Computed properties of Ga2In3YN6 (Amm2)

This crystal was modelled from Sc2In3AlN6 (Amm2; itself made from ScN by substitution) by replacing Sc by Ga, then replacing Al by Y.

Structure relaxed by PBEsol in the program VASP. Also run on that structure: r2SCAN (VASP). Relaxed separately: the machine-learned potential PET-OMAD-S.

Computing times, on virtual CPUs of a shared server
Method | k-points | Work | Runs | Total CPU time
PBEsol (VASP) | 8×8×8 | 3 cells of 12 atoms, relaxed | 25 | 3.6 h
r2SCAN (VASP) | 8×8×8 | 2 cells of 12 atoms, fixed geometry | 12 | 87 min
PET-OMAD-S | n/a | 3 cells of 12 atoms, relaxed, some with phonons | 112 | 7.7 min
This crystal was computed as one of a series. A total includes any relaxation, mostly from another method's geometry, and further runs for band edges, spin states, other properties or references, whose cells and meshes can differ.

A machine-learned potential finds that this structure, once disturbed, distorts and gains at least 193 meV per atom.

data_Ga2In3YN6
_symmetry_space_group_name_H-M 'Amm2'
_symmetry_Int_Tables_number 38
_cell_length_a 4.625
_cell_length_b 4.632
_cell_length_c 13.413
_cell_angle_alpha 90
_cell_angle_beta 90
_cell_angle_gamma 90
loop_
_atom_site_label
_atom_site_fract_x
_atom_site_fract_y
_atom_site_fract_z
N1 0.5 0 0.669
N2 0 0 0.8492
N3 0.5 0 0.0095
N4 0 0 0.1534
N5 0.5 0 0.3175
N6 0 0 0.5019
Y1 0 0 0.3304
Ga1 0 0 0.0034
Ga2 0.5 0 0.163
In1 0.5 0 0.5026
In2 0 0 0.6645
In3 0.5 0 0.8356

Y has 6 N at 2.30 to 2.37 Å; In has 6 N at 2.18 to 2.48 Å; Ga has 6 N at 2.01 to 2.32 Å.

At 0 K, PET-OMAD-S finds it unstable, with imaginary vibration at the zone centre (down to 215i cm⁻¹).

Method | Band gap (eV) | Formation energy (eV/atom) | Volume per atom (Å³)
PBEsol | 0.19 | −0.231 | 11.97
PET-OMAD-S | n/a | −0.222 | 11.98
r2SCAN | 0.64 | n/a | n/a

The tight-binding model GFN1-xTB has no result, as it failed a test of convergence.